Mg2Zn3Cd3O8 (Pm)

This crystal was modelled from MgZn3O4 (Pm; itself made from ZnO by substitution) by replacing 50% of the Zn by Cd in an ordered pattern.

Method
Structure relaxed by r2SCAN in the program VASP. Also run on that structure: the hybrid HSE06@PBE (GPAW). Relaxed separately: PBEsol (VASP).

Computing times, on virtual CPUs of a shared server
Method | k-points | One run
r2SCAN (VASP) | 4×7×2 | not given
r2SCAN (GPAW) | 4×7×2 | 21 min on 8 CPUs
PBEsol (VASP) | 4×7×2 | not given
mBJ (VASP) | 4×7×2 | not given
HSE06@PBE (GPAW) | 3×4×1 | 3.2 min on 4 CPUs
One run is the wall time to compute the 16-atom cell from scratch, at fixed geometry with those k-points, plus any analysis of its bands, orbitals and charges, which differs between methods.

Structure
The crystal is monoclinic (Pm). Its primitive cell in extended XYZ format, in Å:
16
Lattice="0.9904 -5.771 0 0 0 3.3362 -11.1367 -0.1163 0" pbc="T T T"
O -0.651 -1.299 1.668
O -3.158 -2.443 0
O -5.534 -3.996 1.668
O -7.984 -5.32 0
O 0.052 -3.847 0
O -2.627 -5.611 1.668
O -5.928 -1.099 0
O -8.713 -2.775 1.668
Mg -2.63 -1.519 1.668
Mg 0.479 -2.916 1.668
Cd -11.111 -0.147 0
Cd -2.079 -4.334 0
Cd -8.059 -1.538 0
Zn -5.069 -2.924 0
Zn -7.517 -4.349 1.668
Zn -4.577 -5.808 1.668

Stability
At 0 K, the machine-learned potential MACE-MPA-0+D3(BJ) finds no imaginary vibration in a supercell of 32 atoms. Its r2SCAN energy of mixing from MgZn3O4 and MgCd3O4 in the Pm structure is +18 meV/atom.

Properties
Band gap (eV): r2SCAN gives 0.98, HSE06@PBE gives 2.10, PBEsol gives 0.50
Formation energy (eV/atom): r2SCAN gives −1.758, PBEsol gives −1.586
Volume per atom (Å³): r2SCAN gives 13.43, PBEsol gives 13.38
Harmonic-mean electron mass (m_e): r2SCAN gives 0.195, PBEsol gives 0.131

In r2SCAN the gap is direct; the valence edge is mainly O p; the conduction edge is mainly O s, Cd s and Zn s. mBJ in the program VASP disagrees on the harmonic-mean electron mass, giving 0.351 m_e.